Mg3CdZn2S6 (C2)

Mg3CdZn2S6 was modelled from Cd2ZnS3 (I-4m2; itself made from CdS by substitution) by replacing 75% of the Cd by Mg in an ordered pattern.

Method
VASP relaxed the cell in PBEsol, with PBE PAW potentials (Mg, S, Zn, Cd), a 450 eV cutoff, Gaussian smearing of 0.02 eV. That geometry also served for r2SCAN (VASP).

Computing times, on virtual CPUs of a shared Intel Xeon server
Method | k-points | One run
PBEsol (VASP) | 4×4×4 | 2.5 min on 1 CPU
r2SCAN (VASP) | 4×4×4 | 12 min on 2 CPUs
One run is the wall time to compute the 12-atom cell from scratch, at fixed geometry with those k-points, plus any analysis of its bands, orbitals and charges, which differs between methods.

The formation energy's elemental references include the S8 molecule.

Structure
data_Mg3CdZn2S6
_symmetry_space_group_name_H-M 'C2'
_symmetry_Int_Tables_number 5
_cell_length_a 5.558
_cell_length_b 16.873
_cell_length_c 5.558
_cell_angle_alpha 90
_cell_angle_beta 90.02
_cell_angle_gamma 90
loop_
_atom_site_label
_atom_site_fract_x
_atom_site_fract_y
_atom_site_fract_z
S1 0.2553 0.0746 0.2442
S2 0.2431 0.7526 0.2424
S3 0.2502 0.4229 0.2513
Zn1 0 0.9985 0
Zn2 0 0.499 0.5
Mg1 0 0.8372 0.5
Mg2 0 0.3379 0
Mg3 0 0.6632 0
Cd1 0 0.1639 0.5

Mg has 4 S at 2.43 to 2.44 Å; Zn has 4 S at 2.34 to 2.35 Å; Cd has 4 S at 2.51 to 2.52 Å.

Properties
Property | Method and value
Band gap (eV) | PBEsol gives 2.35, r2SCAN gives 3.04
Formation energy (eV/atom) | PBEsol gives −1.070
Volume per atom (Å³) | PBEsol gives 21.72
Mean static permittivity | PBEsol gives 7.9
Bulk modulus (GPa) | PBEsol gives 65
Harmonic-mean electron mass (m_e) | PBEsol gives 0.207
Harmonic-mean hole mass (m_e) | PBEsol gives 0.58

In PBEsol the gap is direct in this ordered cell; the valence edge is mainly S p; the conduction edge is mainly S s and Zn s.

Stability
At 0 K, PBEsol finds no imaginary vibration at the zone centre.